Computed properties of Mg4CdHgBe2Se8 (Pm)

Mg4CdHgBe2Se8 was built from Mg2HgZnS4 (R3m; itself made from ZnS by substitution) by replacing S by Se, then replacing 50% of the Hg by Cd in an ordered pattern, then replacing Zn by Be.

Method
r2SCAN: meta-GGA DFT (VASP), gave the structure
HSE06: hybrid DFT (VASP), at the r2SCAN geometry
PBEsol: plane-wave DFT (VASP), relaxed for itself

Computing times, on virtual CPUs of a shared Intel Xeon server
Method | k-points | One run
r2SCAN (VASP) | 8×5×3 | 3.4 min on 16 CPUs
PBEsol (VASP) | 8×5×3 | 4.5 min on 4 CPUs
HSE06 (VASP) | 4×3×1 | 3.7 min on 12 CPUs
One run is the wall time to compute the 16-atom cell from scratch, at fixed geometry with those k-points, plus any analysis of its bands, orbitals and charges, which differs between methods.

Spin-orbit coupling is left out of the properties listed below, though the crystal holds Hg.

Structure
The crystal is monoclinic (Pm). Its primitive cell in POSCAR format:
Mg4CdHgBe2Se8
1.0
-2.0421 -3.537 0
-6.1216 3.5343 0.0014
2.0427 -1.1794 -13.6364
Mg Se Be Cd Hg
4 8 2 1 1
Direct
0.5 0.9966 0.4893
0 0.4962 0.4885
0 0.2492 0.7458
0.5 0.7483 0.7461
0 0.0697 0.2097
0.5 0.5713 0.2126
0 0.8073 0.42
0.5 0.3064 0.4197
0.5 0.0587 0.676
0 0.5588 0.6754
0 0.3095 0.9324
0.5 0.8114 0.9327
0 0.755 0.2578
0.5 0.2505 0.2576
0 0.0047 0.0158
0.5 0.5062 0.0206

Stability
At 0 K, the machine-learned potential PET-MAD-S 1.6 finds no imaginary vibration in a supercell of 32 atoms.

Properties
Method | Band gap (eV) | Formation energy (eV/atom) | Volume per atom (Å³) | Harmonic-mean electron mass (m_e)
r2SCAN | 1.61 | −1.013 | 24.60 | 0.187
HSE06 | 2.07 | n/a | n/a | n/a
PBEsol | 1.09 | −0.823 | 24.33 | 0.141

In r2SCAN the gap is direct; the valence edge is mainly Se p; the conduction edge is mainly Se s and Hg s.